Relaxed structures: Co6NiTa2V2

Biaxial strain was applied to Co6NiTa2V2 in the (0001) plane. Positive strain is tensile. Indices refer to the conventional cell of the ordered crystal (P3m1). The atoms and the rest of the lattice relaxed, so that the only stress is the imposed one.

Co6NiTa2V2 (P3m1), -1.5% biaxial strain in the (0001) plane, relaxed in r2SCAN:
{"group": "P3m1", "cell": {"a": 3.917, "c": 9.953}, "sites": [["Co", "1a", 0, 0, 0.1243], ["Co", "1a", 0, 0, 0.6275], ["Co", "1a", 0, 0, 0.8701], ["Co", "1b", "1/3", "2/3", 0.279], ["Co", "1b", "1/3", "2/3", 0.7519], ["Co", "1c", "2/3", "1/3", 0.4843], ["Ni", "1a", 0, 0, 0.3817], ["Ta", "1b", "1/3", "2/3", 0.996], ["Ta", "1c", "2/3", "1/3", 0.2178], ["V", "1b", "1/3", "2/3", 0.5196], ["V", "1c", "2/3", "1/3", 0.7478]]}

Co6NiTa2V2 (P3m1), -1.5% biaxial strain in the (0001) plane, relaxed in PBEsol:
{"group": "P3m1", "cell": {"a": 3.907, "c": 9.906}, "sites": [["Co", "1a", 0, 0, 0.1238], ["Co", "1a", 0, 0, 0.6277], ["Co", "1a", 0, 0, 0.8712], ["Co", "1b", "1/3", "2/3", 0.2783], ["Co", "1b", "1/3", "2/3", 0.7516], ["Co", "1c", "2/3", "1/3", 0.4841], ["Ni", "1a", 0, 0, 0.3817], ["Ta", "1b", "1/3", "2/3", 0.9959], ["Ta", "1c", "2/3", "1/3", 0.2177], ["V", "1b", "1/3", "2/3", 0.5192], ["V", "1c", "2/3", "1/3", 0.7488]]}

Co6NiTa2V2 (P3m1), -1.5% biaxial strain in the (0001) plane, relaxed in r2SCAN+rVV10:
{"group": "P3m1", "cell": {"a": 3.905, "c": 9.924}, "sites": [["Co", "1a", 0, 0, 0.1243], ["Co", "1a", 0, 0, 0.6276], ["Co", "1a", 0, 0, 0.8702], ["Co", "1b", "1/3", "2/3", 0.279], ["Co", "1b", "1/3", "2/3", 0.7518], ["Co", "1c", "2/3", "1/3", 0.4841], ["Ni", "1a", 0, 0, 0.3816], ["Ta", "1b", "1/3", "2/3", 0.9959], ["Ta", "1c", "2/3", "1/3", 0.2179], ["V", "1b", "1/3", "2/3", 0.5195], ["V", "1c", "2/3", "1/3", 0.7481]]}

Co6NiTa2V2 (P3m1), -3% biaxial strain in the (0001) plane, relaxed in r2SCAN:
{"group": "P3m1", "cell": {"a": 3.857, "c": 10.083}, "sites": [["Co", "1a", 0, 0, 0.123], ["Co", "1a", 0, 0, 0.6277], ["Co", "1a", 0, 0, 0.8701], ["Co", "1b", "1/3", "2/3", 0.2819], ["Co", "1b", "1/3", "2/3", 0.752], ["Co", "1c", "2/3", "1/3", 0.4838], ["Ni", "1a", 0, 0, 0.3825], ["Ta", "1b", "1/3", "2/3", 0.9946], ["Ta", "1c", "2/3", "1/3", 0.2169], ["V", "1b", "1/3", "2/3", 0.5206], ["V", "1c", "2/3", "1/3", 0.7469]]}

Co6NiTa2V2 (P3m1), -3% biaxial strain in the (0001) plane, relaxed in PBEsol:
{"group": "P3m1", "cell": {"a": 3.848, "c": 10.039}, "sites": [["Co", "1a", 0, 0, 0.1225], ["Co", "1a", 0, 0, 0.6278], ["Co", "1a", 0, 0, 0.871], ["Co", "1b", "1/3", "2/3", 0.2814], ["Co", "1b", "1/3", "2/3", 0.7518], ["Co", "1c", "2/3", "1/3", 0.4835], ["Ni", "1a", 0, 0, 0.3825], ["Ta", "1b", "1/3", "2/3", 0.9946], ["Ta", "1c", "2/3", "1/3", 0.2167], ["V", "1b", "1/3", "2/3", 0.5203], ["V", "1c", "2/3", "1/3", 0.7478]]}

Co6NiTa2V2 (P3m1), -3% biaxial strain in the (0001) plane, relaxed in r2SCAN+rVV10:
{"group": "P3m1", "cell": {"a": 3.846, "c": 10.051}, "sites": [["Co", "1a", 0, 0, 0.1231], ["Co", "1a", 0, 0, 0.6277], ["Co", "1a", 0, 0, 0.8702], ["Co", "1b", "1/3", "2/3", 0.2818], ["Co", "1b", "1/3", "2/3", 0.7519], ["Co", "1c", "2/3", "1/3", 0.4836], ["Ni", "1a", 0, 0, 0.3824], ["Ta", "1b", "1/3", "2/3", 0.9946], ["Ta", "1c", "2/3", "1/3", 0.217], ["V", "1b", "1/3", "2/3", 0.5205], ["V", "1c", "2/3", "1/3", 0.7472]]}

Co6NiTa2V2 (P3m1), -4.5% biaxial strain in the (0001) plane, relaxed in r2SCAN:
{"group": "P3m1", "cell": {"a": 3.798, "c": 10.239}, "sites": [["Co", "1a", 0, 0, 0.1213], ["Co", "1a", 0, 0, 0.6277], ["Co", "1a", 0, 0, 0.8706], ["Co", "1b", "1/3", "2/3", 0.2851], ["Co", "1b", "1/3", "2/3", 0.752], ["Co", "1c", "2/3", "1/3", 0.4836], ["Ni", "1a", 0, 0, 0.3835], ["Ta", "1b", "1/3", "2/3", 0.993], ["Ta", "1c", "2/3", "1/3", 0.2158], ["V", "1b", "1/3", "2/3", 0.5218], ["V", "1c", "2/3", "1/3", 0.7456]]}

Co6NiTa2V2 (P3m1), -4.5% biaxial strain in the (0001) plane, relaxed in PBEsol:
{"group": "P3m1", "cell": {"a": 3.788, "c": 10.197}, "sites": [["Co", "1a", 0, 0, 0.1207], ["Co", "1a", 0, 0, 0.6279], ["Co", "1a", 0, 0, 0.871], ["Co", "1b", "1/3", "2/3", 0.285], ["Co", "1b", "1/3", "2/3", 0.7519], ["Co", "1c", "2/3", "1/3", 0.4834], ["Ni", "1a", 0, 0, 0.3836], ["Ta", "1b", "1/3", "2/3", 0.993], ["Ta", "1c", "2/3", "1/3", 0.2155], ["V", "1b", "1/3", "2/3", 0.5215], ["V", "1c", "2/3", "1/3", 0.7464]]}

Co6NiTa2V2 (P3m1), -4.5% biaxial strain in the (0001) plane, relaxed in r2SCAN+rVV10:
{"group": "P3m1", "cell": {"a": 3.786, "c": 10.203}, "sites": [["Co", "1a", 0, 0, 0.1213], ["Co", "1a", 0, 0, 0.6278], ["Co", "1a", 0, 0, 0.8704], ["Co", "1b", "1/3", "2/3", 0.2851], ["Co", "1b", "1/3", "2/3", 0.752], ["Co", "1c", "2/3", "1/3", 0.4833], ["Ni", "1a", 0, 0, 0.3833], ["Ta", "1b", "1/3", "2/3", 0.9931], ["Ta", "1c", "2/3", "1/3", 0.216], ["V", "1b", "1/3", "2/3", 0.5217], ["V", "1c", "2/3", "1/3", 0.7459]]}

Co6NiTa2V2 (P3m1), -4.5% biaxial strain in the (0001) plane, other dimensions held, relaxed in r2SCAN:
{"group": "P3m1", "cell": {"a": 3.798, "c": 9.84}, "sites": [["Co", "1a", 0, 0, 0.1228], ["Co", "1a", 0, 0, 0.6274], ["Co", "1a", 0, 0, 0.8706], ["Co", "1b", "1/3", "2/3", 0.2819], ["Co", "1b", "1/3", "2/3", 0.7515], ["Co", "1c", "2/3", "1/3", 0.4834], ["Ni", "1a", 0, 0, 0.3818], ["Ta", "1b", "1/3", "2/3", 0.9949], ["Ta", "1c", "2/3", "1/3", 0.2161], ["V", "1b", "1/3", "2/3", 0.5205], ["V", "1c", "2/3", "1/3", 0.749]]}

Co6NiTa2V2 (P3m1), -4.5% biaxial strain in the (0001) plane, other dimensions held, relaxed in PBEsol:
{"group": "P3m1", "cell": {"a": 3.788, "c": 9.792}, "sites": [["Co", "1a", 0, 0, 0.1224], ["Co", "1a", 0, 0, 0.6275], ["Co", "1a", 0, 0, 0.8714], ["Co", "1b", "1/3", "2/3", 0.2815], ["Co", "1b", "1/3", "2/3", 0.7514], ["Co", "1c", "2/3", "1/3", 0.4832], ["Ni", "1a", 0, 0, 0.3818], ["Ta", "1b", "1/3", "2/3", 0.995], ["Ta", "1c", "2/3", "1/3", 0.2157], ["V", "1b", "1/3", "2/3", 0.5203], ["V", "1c", "2/3", "1/3", 0.7499]]}

Co6NiTa2V2 (P3m1), -4.5% biaxial strain in the (0001) plane, other dimensions held, relaxed in r2SCAN+rVV10:
{"group": "P3m1", "cell": {"a": 3.786, "c": 9.814}, "sites": [["Co", "1a", 0, 0, 0.1229], ["Co", "1a", 0, 0, 0.6275], ["Co", "1a", 0, 0, 0.8706], ["Co", "1b", "1/3", "2/3", 0.2818], ["Co", "1b", "1/3", "2/3", 0.7515], ["Co", "1c", "2/3", "1/3", 0.4832], ["Ni", "1a", 0, 0, 0.3817], ["Ta", "1b", "1/3", "2/3", 0.9949], ["Ta", "1c", "2/3", "1/3", 0.2161], ["V", "1b", "1/3", "2/3", 0.5205], ["V", "1c", "2/3", "1/3", 0.7492]]}
